Relaxed structures: Cu2SnS2Se

One point defect at a time was put into Cu2SnS2Se: Sn-on-Se antisite; Sn vacancy. The perfect cell has 36 atoms. Its lattice was held, and the atoms relaxed.

Cu2SnS2Se (Cm), relaxed in r2SCAN (our DFT code):
{"group": "Cm", "cell": {"a": 6.729, "b": 11.636, "c": 6.45, "beta": 90.0}, "sites": [["Cu", "4b", 0.1549, 0.1802, 0.0002], ["Cu", "4b", 0.345, 0.3198, 0.5002], ["S", "4b", 0.1559, 0.1776, 0.3554], ["S", "4b", 0.3442, 0.3224, 0.8554], ["Se", "2a", 0.1902, 0.5, 0.3754], ["Se", "2a", 0.3098, 0, 0.8755], ["Sn", "2a", 0.1904, 0.5, 0.9673], ["Sn", "2a", 0.3096, 0, 0.4674]]}

Cu2SnS2Se (Cm), relaxed in PBEsol (our DFT code):
{"group": "Cm", "cell": {"a": 6.671, "b": 11.548, "c": 6.396, "beta": 90.0}, "sites": [["Cu", "4b", 0.1548, 0.18, 0.9999], ["Cu", "4b", 0.3453, 0.3201, 0.4999], ["S", "4b", 0.1545, 0.1799, 0.6459], ["S", "4b", 0.3456, 0.3202, 0.146], ["Se", "2a", 0.1949, 0.5, 0.6211], ["Se", "2a", 0.3049, 0, 0.1209], ["Sn", "2a", 0.1905, 0.5, 0.0333], ["Sn", "2a", 0.3094, 0, 0.5332]]}

Cu2SnS2Se (Cm), relaxed in SOGGA (VASP):
{"group": "Cm", "cell": {"a": 6.64, "b": 11.493, "c": 6.377, "beta": 90.0}, "sites": [["Cu", "4b", 0.155, 0.1797, 0.9993], ["Cu", "4b", 0.345, 0.3205, 0.4992], ["S", "4b", 0.1543, 0.18, 0.6459], ["S", "4b", 0.3458, 0.3201, 0.146], ["Se", "2a", 0.1947, 0.5, 0.6218], ["Se", "2a", 0.3052, 0, 0.1216], ["Sn", "2a", 0.1911, 0.5, 0.034], ["Sn", "2a", 0.3088, 0, 0.5339]]}

A neutral Sn-on-Se antisite in Cu2SnS2Se (Cm), 36-atom cell, relaxed in r2SCAN (our DFT code):
36
Lattice="-5.8182 3.3643 -6.45 5.8182 3.3643 -6.45 0 -6.7285 -6.45" pbc="T T T"
Sn 0 2.149 -16.376
Cu -2.125 -1.075 -16.097
Cu 2.125 -1.075 -16.097
S -2.136 -1.042 -13.815
S 2.136 -1.042 -13.815
Se 0 2.059 -13.746
Sn 0 -2.024 -13.11
Sn 0 4.608 -13.117
Cu -2.134 1.08 -12.936
Cu 2.134 1.08 -12.936
Cu -3.497 -2.529 -12.754
Cu 3.497 -2.529 -12.754
S -2.055 1.071 -10.645
S 2.055 1.071 -10.645
S -3.697 -2.316 -10.504
S 3.697 -2.316 -10.504
Se 0 -2.096 -10.514
Se 0 4.677 -10.472
Sn 0 2.114 -9.907
Sn 0 -4.67 -9.782
Cu -3.696 2.378 -9.765
Cu 3.696 2.378 -9.765
Cu -2.039 -0.996 -9.655
Cu 2.039 -0.996 -9.655
S -3.756 2.302 -7.479
S 3.756 2.302 -7.479
S -2.036 -0.971 -7.378
S 2.036 -0.971 -7.378
Se 0 2.148 -7.284
Sn 0 -5.007 -6.986
Sn 0 -2.168 -6.711
Cu -2.09 1.123 -6.499
Cu 2.09 1.123 -6.499
S -2.058 1.089 -4.239
S 2.058 1.089 -4.239
Se 0 -2.017 -4.026

A neutral Sn-on-Se antisite in Cu2SnS2Se (Cm), 36-atom cell, relaxed in PBEsol (our DFT code):
36
Lattice="-5.7741 3.3353 -6.3961 5.7741 3.3353 -6.3961 0 -6.6706 -6.3961" pbc="T T T"
Sn 0 2.119 -16.274
Cu -2.103 -1.081 -15.965
Cu 2.103 -1.081 -15.965
S -2.159 -1.016 -13.71
S 2.159 -1.016 -13.71
Se 0 1.978 -13.629
Sn 0 -1.987 -13.007
Sn 0 4.546 -13.027
Cu -2.12 1.075 -12.833
Cu 2.12 1.075 -12.833
Cu -3.422 -2.525 -12.635
Cu 3.422 -2.525 -12.635
S -2.072 1.048 -10.569
S 2.072 1.048 -10.569
S -3.623 -2.32 -10.412
S 3.623 -2.32 -10.412
Se 0 -2.049 -10.396
Se 0 4.67 -10.363
Sn 0 2.095 -9.842
Sn 0 -4.628 -9.667
Cu -3.665 2.363 -9.694
Cu 3.665 2.363 -9.694
Cu -2.017 -0.982 -9.568
Cu 2.017 -0.982 -9.568
S -3.704 2.301 -7.44
S 3.704 2.301 -7.44
S -2.04 -0.939 -7.316
S 2.04 -0.939 -7.316
Se 0 2.117 -7.213
Sn 0 -5.023 -6.864
Sn 0 -2.157 -6.655
Cu -2.069 1.141 -6.446
Cu 2.069 1.141 -6.446
S -2.055 1.075 -4.21
S 2.055 1.075 -4.21
Se 0 -1.96 -3.97

A neutral Sn-on-Se antisite in Cu2SnS2Se (Cm), 36-atom cell, relaxed in SOGGA (VASP):
36
Lattice="-5.7464 3.3202 -6.3769 5.7464 3.3202 -6.3769 0 -6.6404 -6.3769" pbc="T T T"
Sn 0 2.098 -16.242
Cu -2.092 -1.082 -15.906
Cu 2.092 -1.082 -15.906
S -2.164 -1.014 -13.663
S 2.164 -1.014 -13.663
Se 0 1.961 -13.603
Sn 0 -1.955 -12.97
Sn 0 4.514 -12.993
Cu -2.109 1.076 -12.795
Cu 2.109 1.076 -12.795
Cu -3.391 -2.54 -12.58
Cu 3.391 -2.54 -12.58
S -2.056 1.041 -10.54
S 2.056 1.041 -10.54
S -3.598 -2.309 -10.369
S 3.598 -2.309 -10.369
Se 0 -2.05 -10.364
Se 0 4.655 -10.34
Sn 0 2.091 -9.815
Cu -3.651 2.351 -9.679
Cu 3.651 2.351 -9.679
Sn 0 -4.617 -9.63
Cu -1.996 -0.974 -9.526
Cu 1.996 -0.974 -9.526
S -3.702 2.29 -7.434
S 3.702 2.29 -7.434
S -2.027 -0.92 -7.285
S 2.027 -0.92 -7.285
Se 0 2.127 -7.196
Sn 0 -5.018 -6.835
Sn 0 -2.153 -6.65
Cu -2.062 1.163 -6.428
Cu 2.062 1.163 -6.428
S -2.045 1.073 -4.202
S 2.045 1.073 -4.202
Se 0 -1.964 -3.969

A neutral Sn vacancy in Cu2SnS2Se (Cm), 36-atom cell, relaxed in r2SCAN (our DFT code):
35
Lattice="-5.8182 3.3643 -6.45 5.8182 3.3643 -6.45 0 -6.7285 -6.45" pbc="T T T"
Sn 0 2.106 -16.401
Cu -2.139 -1.112 -16.13
Cu 2.139 -1.112 -16.13
S -2.056 -1.06 -13.83
S 2.056 -1.06 -13.83
Se 0 2.11 -13.734
Sn 0 4.668 -13.132
Cu -3.824 -2.26 -12.889
Cu 3.824 -2.26 -12.889
Sn 0 -2.049 -12.924
Cu -2.126 1.025 -12.91
Cu 2.126 1.025 -12.91
S -3.718 -2.324 -10.589
S 3.718 -2.324 -10.589
S -2.069 1.047 -10.615
S 2.069 1.047 -10.615
Se 0 4.676 -10.474
Se 0 -2.274 -10.414
Sn 0 2.101 -9.85
Cu -1.971 -1.063 -9.701
Cu 1.971 -1.063 -9.701
Cu -3.658 2.438 -9.693
Cu 3.658 2.438 -9.693
Se 0 -4.636 -7.417
S -2.038 -1.052 -7.388
S 2.038 -1.052 -7.388
S -3.73 2.34 -7.39
S 3.73 2.34 -7.39
Se 0 2.104 -7.235
Sn 0 -2.23 -6.681
Cu -2.108 1.024 -6.371
Cu 2.108 1.024 -6.371
S -2.099 1.056 -4.186
S 2.099 1.056 -4.186
Se 0 -2.048 -4.022

A neutral Sn vacancy in Cu2SnS2Se (Cm), 36-atom cell, relaxed in PBEsol (our DFT code):
35
Lattice="-5.7741 3.3353 -6.3961 5.7741 3.3353 -6.3961 0 -6.6706 -6.3961" pbc="T T T"
Sn 0 2.087 -16.27
Cu -2.111 -1.082 -15.989
Cu 2.111 -1.082 -15.989
S -2.069 -1.041 -13.719
S 2.069 -1.041 -13.719
Se 0 2.057 -13.594
Sn 0 4.633 -13.019
Cu -3.801 -2.243 -12.785
Cu 3.801 -2.243 -12.785
Sn 0 -2.03 -12.809
Cu -2.1 1.024 -12.805
Cu 2.1 1.024 -12.805
S -3.658 -2.312 -10.515
S 3.658 -2.312 -10.515
S -2.077 1.017 -10.535
S 2.077 1.017 -10.535
Se 0 4.671 -10.357
Se 0 -2.286 -10.289
Sn 0 2.077 -9.769
Cu -1.953 -1.057 -9.616
Cu 1.953 -1.057 -9.616
Cu -3.638 2.397 -9.615
Cu 3.638 2.397 -9.615
Se 0 -4.616 -7.385
S -2.048 -1.029 -7.335
S 2.048 -1.029 -7.335
S -3.676 2.336 -7.339
S 3.676 2.336 -7.339
Se 0 2.051 -7.143
Sn 0 -2.204 -6.623
Cu -2.091 1.024 -6.332
Cu 2.091 1.024 -6.332
S -2.106 1.042 -4.153
S 2.106 1.042 -4.153
Se 0 -1.988 -3.96

A neutral Sn vacancy in Cu2SnS2Se (Cm), 36-atom cell, relaxed in SOGGA (VASP):
35
Lattice="-5.7464 3.3202 -6.3769 5.7464 3.3202 -6.3769 0 -6.6404 -6.3769" pbc="T T T"
Sn 0 2.07 -16.228
Cu -2.107 -1.091 -15.941
Cu 2.107 -1.091 -15.941
S -2.06 -1.039 -13.679
S 2.06 -1.039 -13.679
Se 0 2.048 -13.559
Sn 0 4.616 -12.986
Sn 0 -2.015 -12.769
Cu -2.087 1.021 -12.769
Cu 2.087 1.021 -12.769
Cu -3.792 -2.227 -12.737
Cu 3.792 -2.227 -12.737
S -3.637 -2.307 -10.48
S 3.637 -2.307 -10.48
S -2.069 1.013 -10.506
S 2.069 1.013 -10.506
Se 0 -2.306 -10.257
Se 0 4.645 -10.334
Sn 0 2.063 -9.746
Cu -1.932 -1.054 -9.585
Cu 1.932 -1.054 -9.585
Cu -3.622 2.391 -9.584
Cu 3.622 2.391 -9.584
Se 0 -4.59 -7.382
S -2.037 -1.019 -7.312
S 2.037 -1.019 -7.312
S -3.656 2.329 -7.314
S 3.656 2.329 -7.314
Se 0 2.047 -7.131
Sn 0 -2.19 -6.603
Cu -2.08 1.023 -6.307
Cu 2.08 1.023 -6.307
S -2.059 1.05 -4.133
S 2.059 1.05 -4.133
Se 0 -1.983 -3.948
